Relaxed structures: SmBi2O4Cl

In SmBi2O4Cl, every Bi atom was replaced by Sc, In, Sb or La. Each began in the structure of SmBi2O4Cl, and the atoms and the lattice relaxed within its symmetry.

SmSc2O4Cl (P4/mmm), spin-polarized, unstable to distortion according to a learned potential, relaxed in PBEsol (our DFT code):
{"group": "P4/mmm", "cell": {"a": 3.735, "c": 8.588}, "sites": [["Cl", "1b", 0, 0, 0.5], ["O", "4i", 0, 0.5, 0.1692], ["Sc", "2h", 0.5, 0.5, 0.2586], ["Sm", "1a", 0, 0, 0]]}

SmSc2O4Cl (P4/mmm), spin-polarized, unstable to distortion according to a learned potential, relaxed in SOGGA (VASP):
{"group": "P4/mmm", "cell": {"a": 3.732, "c": 8.551}, "sites": [["Cl", "1b", 0, 0, 0.5], ["O", "4i", 0, 0.5, 0.1695], ["Sc", "2h", 0.5, 0.5, 0.2599], ["Sm", "1a", 0, 0, 0]]}

SmSc2O4Cl (P4/mmm), spin-polarized, unstable to distortion according to a learned potential, relaxed in r2SCAN (our DFT code):
{"group": "P4/mmm", "cell": {"a": 3.765, "c": 8.68}, "sites": [["Cl", "1b", 0, 0, 0.5], ["O", "4i", 0, 0.5, 0.1687], ["Sc", "2h", 0.5, 0.5, 0.2565], ["Sm", "1a", 0, 0, 0]]}

SmSc2O4Cl (P4/mmm), spin-polarized, unstable to distortion according to a learned potential, relaxed in HSE06 (our DFT code):
{"group": "P4/mmm", "cell": {"a": 3.764, "c": 8.745}, "sites": [["Cl", "1b", 0, 0, 0.5], ["O", "4i", 0, 0.5, 0.1671], ["Sc", "2h", 0.5, 0.5, 0.253], ["Sm", "1a", 0, 0, 0]]}

SmIn2O4Cl (P4/mmm), spin-polarized, unstable to distortion according to a learned potential, relaxed in SOGGA (VASP):
{"group": "P4/mmm", "cell": {"a": 3.845, "c": 8.211}, "sites": [["Cl", "1b", 0, 0, 0.5], ["In", "2h", 0.5, 0.5, 0.2787], ["O", "4i", 0, 0.5, 0.1699], ["Sm", "1a", 0, 0, 0]]}

SmIn2O4Cl (P4/mmm), spin-polarized, unstable to distortion according to a learned potential, relaxed in r2SCAN (our DFT code):
{"group": "P4/mmm", "cell": {"a": 3.888, "c": 8.555}, "sites": [["Cl", "1b", 0, 0, 0.5], ["In", "2h", 0.5, 0.5, 0.2618], ["O", "4i", 0, 0.5, 0.1667], ["Sm", "1a", 0, 0, 0]]}

SmIn2O4Cl (P4/mmm), spin-polarized, unstable to distortion according to a learned potential, relaxed in HSE06 (our DFT code):
{"group": "P4/mmm", "cell": {"a": 3.895, "c": 8.74}, "sites": [["Cl", "1b", 0, 0, 0.5], ["In", "2h", 0.5, 0.5, 0.2523], ["O", "4i", 0, 0.5, 0.1644], ["Sm", "1a", 0, 0, 0]]}

SmSb2O4Cl (P4/mmm), spin-polarized, relaxed in PBEsol (our DFT code):
{"group": "P4/mmm", "cell": {"a": 3.782, "c": 8.716}, "sites": [["Cl", "1b", 0, 0, 0.5], ["O", "4i", 0, 0.5, 0.167], ["Sb", "2h", 0.5, 0.5, 0.2866], ["Sm", "1a", 0, 0, 0]]}

SmSb2O4Cl (P4/mmm), spin-polarized, relaxed in SOGGA (VASP):
{"group": "P4/mmm", "cell": {"a": 3.768, "c": 8.633}, "sites": [["Cl", "1b", 0, 0, 0.5], ["O", "4i", 0, 0.5, 0.1686], ["Sb", "2h", 0.5, 0.5, 0.2894], ["Sm", "1a", 0, 0, 0]]}

SmSb2O4Cl (P4/mmm), spin-polarized, relaxed in r2SCAN (our DFT code):
{"group": "P4/mmm", "cell": {"a": 3.805, "c": 8.87}, "sites": [["Cl", "1b", 0, 0, 0.5], ["O", "4i", 0, 0.5, 0.1651], ["Sb", "2h", 0.5, 0.5, 0.2806], ["Sm", "1a", 0, 0, 0]]}

SmSb2O4Cl (P4/mmm), spin-polarized, relaxed in HSE06 (our DFT code):
{"group": "P4/mmm", "cell": {"a": 3.788, "c": 8.875}, "sites": [["Cl", "1b", 0, 0, 0.5], ["O", "4i", 0, 0.5, 0.165], ["Sb", "2h", 0.5, 0.5, 0.2808], ["Sm", "1a", 0, 0, 0]]}

SmLa2O4Cl (P4/mmm), spin-polarized, unstable to distortion according to a learned potential, relaxed in SOGGA (VASP):
{"group": "P4/mmm", "cell": {"a": 3.974, "c": 9.074}, "sites": [["Cl", "1b", 0, 0, 0.5], ["La", "2h", 0.5, 0.5, 0.2714], ["O", "4i", 0, 0.5, 0.1543], ["Sm", "1a", 0, 0, 0]]}

SmLa2O4Cl (P4/mmm), spin-polarized, unstable to distortion according to a learned potential, relaxed in r2SCAN (our DFT code):
{"group": "P4/mmm", "cell": {"a": 4.025, "c": 9.239}, "sites": [["Cl", "1b", 0, 0, 0.5], ["La", "2h", 0.5, 0.5, 0.2681], ["O", "4i", 0, 0.5, 0.153], ["Sm", "1a", 0, 0, 0]]}

SmLa2O4Cl (P4/mmm), spin-polarized, unstable to distortion according to a learned potential, relaxed in HSE06 (our DFT code):
{"group": "P4/mmm", "cell": {"a": 4.022, "c": 9.332}, "sites": [["Cl", "1b", 0, 0, 0.5], ["La", "2h", 0.5, 0.5, 0.264], ["O", "4i", 0, 0.5, 0.1515], ["Sm", "1a", 0, 0, 0]]}

SmIn2O4Cl (P4/mmm), held on the lattice of SmBi2O4Cl, spin-polarized, relaxed in PBEsol (our DFT code):
{"group": "P4/mmm", "cell": {"a": 3.872, "c": 8.911}, "sites": [["Cl", "1b", 0, 0, 0.5], ["In", "2h", 0.5, 0.5, 0.2562], ["O", "4i", 0, 0.5, 0.1607], ["Sm", "1a", 0, 0, 0]]}

SmIn2O4Cl (P4/mmm), held on the lattice of SmBi2O4Cl, spin-polarized, relaxed in SOGGA (VASP):
{"group": "P4/mmm", "cell": {"a": 3.863, "c": 8.84}, "sites": [["Cl", "1b", 0, 0, 0.5], ["In", "2h", 0.5, 0.5, 0.2589], ["O", "4i", 0, 0.5, 0.1616], ["Sm", "1a", 0, 0, 0]]}

SmIn2O4Cl (P4/mmm), held on the lattice of SmBi2O4Cl, spin-polarized, relaxed in r2SCAN (our DFT code):
{"group": "P4/mmm", "cell": {"a": 3.892, "c": 9.057}, "sites": [["Cl", "1b", 0, 0, 0.5], ["In", "2h", 0.5, 0.5, 0.25], ["O", "4i", 0, 0.5, 0.1606], ["Sm", "1a", 0, 0, 0]]}

SmIn2O4Cl (P4/mmm), held on the lattice of SmBi2O4Cl, spin-polarized, relaxed in HSE06 (our DFT code):
{"group": "P4/mmm", "cell": {"a": 3.881, "c": 9.088}, "sites": [["Cl", "1b", 0, 0, 0.5], ["In", "2h", 0.5, 0.5, 0.247], ["O", "4i", 0, 0.5, 0.1603], ["Sm", "1a", 0, 0, 0]]}
